Monoclinic Re2Mo2SeTe7 from first principles

This crystal was derived from W2Mo2SeTe7 (Pm; itself made from WTe2 by substitution) by replacing W by Re.

Method
r2SCAN+rVV10: meta-GGA DFT (our DFT code), gave the structure
rVV10: plane-wave DFT (our DFT code), relaxed for itself

Computing times, on virtual CPUs of a shared Intel Xeon (Granite Rapids) server
Method | k-points | One run
r2SCAN+rVV10 (our DFT code) | 5×8×2 | 4.6 min on 2 CPUs
r2SCAN+rVV10 (VASP) | 5×8×2 | not given
rVV10 (our DFT code) | 5×8×2 | 2.7 min on 2 CPUs
r2SCAN+SOC (our DFT code) | 5×8×2 | 13 min on 4 CPUs
One run is the wall time to compute the 12-atom cell from scratch, at fixed geometry with those k-points, plus any analysis of its bands, orbitals and charges, which differs between methods.

A machine-learned potential finds that this structure, once disturbed, distorts and gains at least 31 meV per atom. The density of states is a broadened average over interpolated bands, and can be 20% or more from the value at the Fermi level itself.

Structure
The crystal is monoclinic (Pm). Its primitive cell in POSCAR format:
Re2Mo2SeTe7
1.0
0 -0.2425 6.2261
3.4464 0 0
0 14.1086 -0.2432
Se Mo Te Re
1 2 7 2
Direct
0.6717 0 0.1006
0.9479 0.5 0.5119
0.5844 0 0.4981
0.7929 0.5 0.9058
0.1804 0 0.4012
0.6693 0.5 0.3578
0.2916 0 0.8734
0.863 0 0.6515
0.1761 0.5 0.1538
0.3521 0.5 0.6104
0.0421 0 0.0162
0.4284 0.5 0.0099

Properties
Property | Method and value
Formation energy (eV/atom) | r2SCAN+rVV10 gives −0.158, rVV10 gives −0.048
Volume per atom (Å³) | r2SCAN+rVV10 gives 25.21, rVV10 gives 26.02
Density of states within 0.4 eV of E_F (states/eV per atom) | r2SCAN+rVV10 gives 0.41, rVV10 gives 0.48

It has no band gap in r2SCAN+rVV10, and the states at the Fermi level are mainly Re d and Te p.